Relaxed structures: Ba3MgO

In Ba3MgO, one Mg atom in 8 was replaced by Li, Zn or Sn. All runs used one cell of 40 atoms, in which the atoms and the lattice relaxed.

Li substituting for Mg in Ba3MgO (Pm-3m), 1 in 8, relaxed in r2SCAN:
{"group": "Pm-3m", "cell": {"a": 11.188}, "sites": [["Ba", "12i", 0, 0.2513, 0.2513], ["Ba", "12j", 0.2505, 0.2505, 0.5], ["Li", "1a", 0, 0, 0], ["Mg", "1b", 0.5, 0.5, 0.5], ["Mg", "3c", 0, 0.5, 0.5], ["Mg", "3d", 0, 0, 0.5], ["O", "8g", 0.2493, 0.2493, 0.2493]]}

Li substituting for Mg in Ba3MgO (Pm-3m), 1 in 8, relaxed in PBEsol:
{"group": "Pm-3m", "cell": {"a": 11.0}, "sites": [["Ba", "12i", 0, 0.2512, 0.2512], ["Ba", "12j", 0.2505, 0.2505, 0.5], ["Li", "1a", 0, 0, 0], ["Mg", "1b", 0.5, 0.5, 0.5], ["Mg", "3c", 0, 0.5, 0.5], ["Mg", "3d", 0, 0, 0.5], ["O", "8g", 0.2495, 0.2495, 0.2495]]}

Zn substituting for Mg in Ba3MgO (Pm-3m), 1 in 8, relaxed in r2SCAN:
40
Lattice="11.1389 -0.0005 -0.0002 -0.0005 11.1374 -0.0001 -0.0002 -0.0001 11.1622" pbc="T T T"
Mg 5.564 0.002 0.006
Zn 11.133 0.001 0.007
Ba 8.378 2.737 0.006
Ba 2.76 2.777 0.006
Mg 5.564 5.572 0.006
Mg 11.133 5.571 0.005
Ba 2.739 8.371 0.005
Ba 8.398 8.411 0.005
Ba 11.133 2.663 2.73
Ba 11.132 8.475 2.749
Ba 2.825 0.003 2.757
Ba 8.293 0.003 2.797
O 2.766 2.772 2.782
Ba 5.563 2.845 2.788
O 8.361 2.77 2.783
Ba 2.694 5.572 2.808
Ba 8.43 5.571 2.775
Ba 5.564 8.297 2.771
O 2.765 8.372 2.783
O 8.36 8.371 2.783
Mg 5.563 0.003 5.586
Mg 11.133 0.002 5.587
Ba 2.758 2.756 5.586
Ba 8.371 2.788 5.587
Mg 5.563 5.571 5.587
Mg 11.133 5.571 5.588
Ba 2.774 8.388 5.586
Ba 8.354 8.355 5.586
Ba 8.469 0.002 8.415
Ba 5.564 2.7 8.375
O 2.763 2.775 8.394
O 8.364 2.773 8.393
Ba 11.134 2.839 8.405
Ba 2.839 5.571 8.376
Ba 8.285 5.571 8.408
Ba 11.134 8.298 8.385
O 2.762 8.368 8.394
Ba 5.564 8.442 8.391
O 8.363 8.369 8.392
Ba 2.649 0.003 8.456

Sn substituting for Mg in Ba3MgO (Pm-3m), 1 in 8, relaxed in r2SCAN:
{"group": "Pm-3m", "cell": {"a": 11.157}, "sites": [["Ba", "12i", 0, 0.2452, 0.2452], ["Ba", "12j", 0.2483, 0.2483, 0.5], ["Mg", "1b", 0.5, 0.5, 0.5], ["Mg", "3c", 0, 0.5, 0.5], ["Mg", "3d", 0, 0, 0.5], ["O", "8g", 0.2486, 0.2486, 0.2486], ["Sn", "1a", 0, 0, 0]]}

Sn substituting for Mg in Ba3MgO (Pm-3m), 1 in 8, relaxed in PBEsol:
{"group": "Pm-3m", "cell": {"a": 10.961}, "sites": [["Ba", "12i", 0, 0.2453, 0.2453], ["Ba", "12j", 0.2484, 0.2484, 0.5], ["Mg", "1b", 0.5, 0.5, 0.5], ["Mg", "3c", 0, 0.5, 0.5], ["Mg", "3d", 0, 0, 0.5], ["O", "8g", 0.2489, 0.2489, 0.2489], ["Sn", "1a", 0, 0, 0]]}
